LiOsBi2O6 (R3)

The starting structure is a calculated one from the Alexandria database (agm004951164).

Structure relaxed by PBEsol in the program VASP. Also run on that structure: the hybrid HSE06 (VASP) and r2SCAN (VASP). Relaxed separately: the machine-learned potential SevenNet-0.

Computing times, on virtual CPUs of a shared AMD EPYC server
Method | k-points | One run
PBEsol (VASP) | 7×7×7 | 6.3 min on 4 CPUs
TASK (VASP) | 7×7×7 | 3.7 min on 8 CPUs
r2SCAN (VASP) | 7×7×7 | 6.7 min on 8 CPUs
HSE06 (VASP) | 4×4×4 | 42 min on 16 CPUs
SevenNet-0 | n/a | under 1 s on 1 CPU
One run is the wall time to compute the 10-atom cell from scratch, at fixed geometry with those k-points, plus any analysis of its bands, orbitals and charges, which differs between methods.

Spin-orbit coupling is left out of the properties listed below, though the crystal holds Bi and Os. The spins were started parallel, and another order may lie lower. A review of the runs doubts the spin moment per atom from PBEsol (VASP), as the smearing may have much effect on the result.

Trigonal, R3 (No. 146, hexagonal axes), with a = 5.612 Å, c = 13.821 Å
Li 3a (0, 0, 0.0029)
O 9b (0.0323, 0.6035, 0.2740), 9b (0.0849, 0.3313, 0.1116)
Os 3a (0, 0, 0.5167)
Bi 3a (0, 0, 0.2316), 3a (0, 0, 0.7360)

Li has 6 O at 2.03 to 2.25 Å; Bi has 6 O at 2.35 to 2.42 Å; Os has 6 O at 1.96 to 1.99 Å.

At 0 K, SevenNet-0 finds no imaginary vibration in a supercell of 80 atoms.

Property | Method and value
Band gap (eV) | PBEsol gives 0.00, HSE06 gives 1.64, r2SCAN gives 0.64
Formation energy (eV/atom) | PBEsol gives −1.312, SevenNet-0 gives −1.299
Spin moment per atom (μB) | PBEsol gives 0.29, HSE06 gives 0.30, r2SCAN gives 0.30
Volume per atom (Å³) | PBEsol gives 12.57, SevenNet-0 gives 13.22
Bulk modulus (GPa) | SevenNet-0 gives 53
Harmonic-mean electron mass (m_e) | r2SCAN gives 1.856

It has no band gap in PBEsol.